Trigonal TiNb2AlC2 from first principles

The starting structure is that of Nb3AlC2 (P6_3/mmc), with 1/3 of the Nb replaced by Ti in one ordered arrangement.

Method
r2SCAN: meta-GGA DFT (our DFT code), gave the structure
PBEsol: plane-wave DFT (our DFT code), relaxed for itself

Computing times, on virtual CPUs of a shared Intel Xeon server
Method | k-points | One run
r2SCAN (our DFT code) | 12×12×2 | 2.4 min on 1 CPU
r2SCAN (VASP) | 12×12×2 | not given
PBEsol (our DFT code) | 12×12×2 | 66 s on 1 CPU
LAK (VASP) | 12×12×2 | not given
TM (VASP) | 12×12×2 | not given
HSE06 (our DFT code) | 11×11×2 | 3 min on 6 CPUs
HSEsol (our DFT code) | 11×11×2 | 3.1 min on 6 CPUs
One run is the wall time to compute the 12-atom cell from scratch, at fixed geometry with those k-points, plus any analysis of its bands, orbitals and charges, which differs between methods.

The formation energy's elemental references include diamond-cubic C. The resistivity is only the part that phonons cause in a perfect, ordered crystal, by the Boltzmann equation with harmonic phonons and no thermal expansion. In tests, half of 74 compounds measured 1.1 to 2 times r2SCAN's value, or 1.2 to 2.1 times PBEsol's, in part from their defects. A quarter measured more, carbides often several times as much, and a few about a third less than was computed. The mean over directions is the inverse of the mean conductivity, and is near a polycrystal's value.

Structure
data_TiNb2AlC2
_symmetry_space_group_name_H-M 'P3m1'
_symmetry_Int_Tables_number 156
_cell_length_a 3.111
_cell_length_b 3.111
_cell_length_c 18.863
_cell_angle_alpha 90
_cell_angle_beta 90
_cell_angle_gamma 120
loop_
_atom_site_label
_atom_site_fract_x
_atom_site_fract_y
_atom_site_fract_z
C1 0.3333 0.6667 0.4313
C2 0.6667 0.3333 0.9317
C3 0.3333 0.6667 0.0663
C4 0.6667 0.3333 0.5736
Al1 0 0 0.7491
Al2 0 0 0.2488
Ti1 0.3333 0.6667 0.6313
Ti2 0 0 0.9992
Nb1 0.6667 0.3333 0.3685
Nb2 0.3333 0.6667 0.8685
Nb3 0.6667 0.3333 0.13
Nb4 0 0 0.5015

Properties
Formation energy (eV/atom): r2SCAN gives −0.779, PBEsol gives −0.722
Volume per atom (Å³): r2SCAN gives 13.17, PBEsol gives 12.93
Resistivity from phonons at 300 K (mean over directions), in μΩ cm: PBEsol gives 33.1
Bulk modulus (GPa): PBEsol gives 196

It has no band gap in r2SCAN, and the states at the Fermi level are mainly Nb d and Ti d. It has none in HSE06 or HSEsol either.

Stability
At 0 K, PBEsol finds no imaginary vibration in a supercell of 600 atoms.